Relaxed structures: PbSnBeSe3

In PbSnBeSe3, a fraction x of the Pb atoms was replaced by Cd. Every composition used one cell of 12 atoms with 2 of these sites, and the atoms and the lattice relaxed.

PbSnBeSe3 (P21/m), relaxed in PBEsol (VASP):
{"group": "P2_1/m", "cell": {"a": 8.841, "b": 3.953, "c": 8.993, "beta": 97.97}, "sites": [["Be", "2e", 0.4101, 0.75, 0.9257], ["Pb", "2e", 0.1936, 0.25, 0.1668], ["Se", "2e", 0.1516, 0.75, 0.8919], ["Se", "2e", 0.1611, 0.75, 0.4026], ["Se", "2e", 0.4998, 0.25, 0.8298], ["Sn", "2e", 0.1529, 0.25, 0.652]]}
